Relaxed structures: In7As4Sb3

The amount of Hg in In7As4Sb3 was varied, by putting it in place of one In atom (site 2 of 3) in cells of 28 and 14 atoms. In each cell the atoms and the lattice relaxed.

In7As4Sb3 (R3), relaxed in optPBE-vdW (VASP):
{"group": "R3", "cell": {"a": 11.985, "c": 11.099}, "sites": [["As", "3a", 0, 0, 0.5611], ["As", "9b", 0.0465, 0.8098, 0.2416], ["In", "3a", 0, 0, 0.3164], ["In", "9b", 0.0497, 0.8027, 0.998], ["In", "9b", 0.1556, 0.4327, 0.3132], ["Sb", "9b", 0.1426, 0.4266, 0.5713]]}

Hg substituting for In (site 2 of 3) in In7As4Sb3 (R3), 7.14% Hg, relaxed in r2SCAN (our DFT code):
28
Lattice="5.8782 -3.3788 7.2942 -5.8921 -3.406 7.2927 -0.0167 -6.7677 -7.2855" pbc="T T T"
In -0.03 -6.778 -3.815
As -0.012 -6.777 -1.167
Sb 4.147 -8.186 -1.029
Sb -0.823 -2.44 -1.038
In -0.75 -9.127 -0.218
Hg 2.361 -6.178 -0.199
In -1.724 -4.99 -0.231
As 3.342 -10.627 2.638
Sb -0.848 -9.213 2.603
Sb 2.531 -6.282 2.576
Sb -1.69 -4.842 2.587
As 1.675 -1.932 2.643
As -5.048 -7.778 2.653
In 5.146 -5.759 3.438
In -3.47 -2.828 3.423
In -1.723 -11.755 3.458
In 1.732 -8.759 3.648
In 0.885 -4.272 3.635
In -2.628 -7.277 3.651
Sb -3.37 -2.911 6.243
As 1.636 -8.711 6.303
As -2.509 -7.276 6.288
As 0.838 -4.358 6.29
In -0.029 -6.761 7.103
In 0.819 -11.039 7.293
In -4.126 -5.436 7.283
In 3.259 -3.872 7.271
As -0.007 -6.791 9.774

Hg substituting for In (site 2 of 3) in In7As4Sb3 (R3), 7.14% Hg, relaxed in PBEsol (our DFT code):
28
Lattice="5.8463 -3.3671 7.2677 -5.8562 -3.3862 7.2667 -0.0116 -6.7398 -7.2608" pbc="T T T"
In -0.025 -6.75 -3.801
As 0.003 -6.747 -1.161
Sb -3.365 -9.633 -1.043
Sb 4.122 -8.149 -1.027
Sb -0.818 -2.428 -1.035
In -0.739 -9.087 -0.215
Hg 2.36 -6.156 -0.203
In -1.706 -4.97 -0.231
As 3.328 -10.581 2.627
Sb -0.841 -9.171 2.593
As -5.017 -7.741 2.642
Sb 2.515 -6.255 2.553
Sb -1.674 -4.819 2.574
As 1.666 -1.923 2.633
In -1.701 -11.707 3.447
In 5.118 -5.739 3.427
In -3.447 -2.815 3.41
In 1.729 -8.72 3.635
In -2.608 -7.241 3.638
In 0.886 -4.254 3.625
As 1.63 -8.672 6.278
As -2.497 -7.251 6.267
As 0.834 -4.338 6.268
In -0.025 -6.731 7.076
In 3.247 -3.858 7.246
In 0.821 -10.991 7.267
In -4.095 -5.406 7.258
As -0.004 -6.764 9.735

Hg substituting for In (site 2 of 3) in In7As4Sb3 (R3), 7.14% Hg, relaxed in optPBE-vdW (VASP):
28
Lattice="5.9811 -3.4375 7.4247 -5.9968 -3.4658 7.4242 -0.0166 -6.8894 -7.4179" pbc="T T T"
In -0.032 -6.899 -3.887
As -0.018 -6.9 -1.189
Sb 4.22 -8.332 -1.051
Sb -0.838 -2.484 -1.055
In -0.771 -9.292 -0.22
Hg 2.402 -6.293 -0.197
In -1.756 -5.076 -0.235
Sb -0.866 -9.378 2.648
Sb 2.577 -6.393 2.626
Sb -1.716 -4.925 2.63
As 3.396 -10.815 2.681
As -5.136 -7.915 2.7
As 1.707 -1.965 2.688
In -1.75 -11.964 3.521
In 5.236 -5.863 3.505
In -3.528 -2.881 3.486
In 1.758 -8.913 3.712
In -2.668 -7.401 3.712
In 0.902 -4.348 3.699
As 1.662 -8.866 6.414
As -2.554 -7.405 6.399
As 0.852 -4.43 6.402
Sb -3.434 -2.961 6.353
In -0.029 -6.878 7.23
In 0.831 -11.237 7.422
In -4.198 -5.529 7.41
In 3.32 -3.938 7.398
As -0.007 -6.914 9.95

Hg substituting for In (site 2 of 3) in In7As4Sb3 (R3), 7.14% Hg, relaxed in HSE06 (our DFT code):
28
Lattice="5.8935 -3.385 7.2606 -5.8866 -3.3945 7.2506 -0.0118 -6.7952 -7.2629" pbc="T T T"
In -0.02 -6.799 -3.801
As -0.006 -6.793 -1.15
Sb -3.37 -9.691 -1.049
Sb 4.159 -8.209 -1.027
Sb -0.824 -2.457 -1.025
In -0.733 -9.16 -0.236
Hg 2.386 -6.203 -0.226
In -1.726 -5.008 -0.242
As 3.366 -10.649 2.614
Sb -0.837 -9.235 2.585
As -5.04 -7.783 2.626
Sb 2.545 -6.286 2.56
Sb -1.689 -4.844 2.575
As 1.677 -1.929 2.633
In -1.707 -11.781 3.424
In 5.161 -5.784 3.417
In -3.463 -2.823 3.399
In 1.749 -8.776 3.603
In -2.616 -7.292 3.618
In 0.892 -4.279 3.603
As 1.648 -8.718 6.26
As -2.498 -7.27 6.258
As 0.855 -4.36 6.26
In -0.013 -6.767 7.059
In 0.842 -11.063 7.227
In -4.117 -5.424 7.226
In 3.287 -3.882 7.22
As 0.01 -6.793 9.733

Hg substituting for In (site 2 of 3) in In7As4Sb3 (R3), 14.3% Hg, relaxed in r2SCAN (our DFT code):
14
Lattice="5.9203 3.4014 3.6251 -5.879 3.3597 3.5975 -0.0156 -6.797 3.6447" pbc="T T T"
As 1.667 -1.937 2.648
As -2.496 -0.504 2.619
As 0.883 2.402 2.625
In -0.015 0.003 3.442
In 0.867 -4.287 3.61
In -4.109 1.354 3.59
In 3.306 2.904 3.607
As 0.015 -0.035 6.1
Sb -3.343 -2.951 6.168
Sb 4.201 -1.43 6.247
Sb -0.788 4.307 6.202
In -0.724 -2.403 7.023
Hg 2.393 0.592 7.009
In -1.697 1.761 7.03

Hg substituting for In (site 2 of 3) in In7As4Sb3 (R3), 14.3% Hg, relaxed in PBEsol (our DFT code):
14
Lattice="5.8955 3.385 3.6089 -5.8506 3.338 3.5804 -0.0184 -6.76 3.6293" pbc="T T T"
As 1.659 -1.926 2.638
As -2.488 -0.513 2.609
As 0.879 2.388 2.613
In -0.018 0.003 3.427
In 0.863 -4.266 3.596
In -4.09 1.346 3.575
In 3.292 2.892 3.59
Sb -3.329 -2.939 6.129
As 0.027 -0.034 6.076
Sb 4.181 -1.414 6.221
Sb -0.782 4.283 6.173
In -0.726 -2.389 6.993
Hg 2.385 0.589 6.976
In -1.688 1.749 7

Hg substituting for In (site 2 of 3) in In7As4Sb3 (R3), 14.3% Hg, relaxed in optPBE-vdW (VASP):
14
Lattice="6.0322 3.4635 3.6929 -5.9845 3.4146 3.6617 -0.0186 -6.9157 3.7125" pbc="T T T"
As 1.697 -1.971 2.698
As -2.542 -0.513 2.662
As 0.905 2.447 2.674
In -0.017 0.005 3.503
In 0.884 -4.365 3.679
In -4.185 1.378 3.656
In 3.375 2.961 3.669
As 0.011 -0.041 6.21
Sb -3.402 -3.008 6.281
Sb -0.796 4.38 6.317
Sb 4.287 -1.451 6.361
Hg 2.435 0.6 7.14
In -0.743 -2.449 7.158
In -1.727 1.793 7.16

Hg substituting for In (site 2 of 3) in In7As4Sb3 (R3), 14.3% Hg, relaxed in HSE06 (our DFT code):
14
Lattice="5.9206 3.3933 3.6214 -5.8893 3.3537 3.6083 -0.019 -6.7759 3.642" pbc="T T T"
As 1.665 -1.931 2.644
As -2.501 -0.502 2.618
As 0.876 2.4 2.626
In -0.02 0.004 3.448
In 0.864 -4.279 3.609
In -4.122 1.35 3.598
In 3.3 2.899 3.604
As 0.012 -0.025 6.106
Sb -3.353 -2.939 6.177
Sb 4.204 -1.422 6.234
Sb -0.799 4.307 6.205
In -0.737 -2.39 7.027
Hg 2.395 0.584 7.02
In -1.708 1.762 7.033
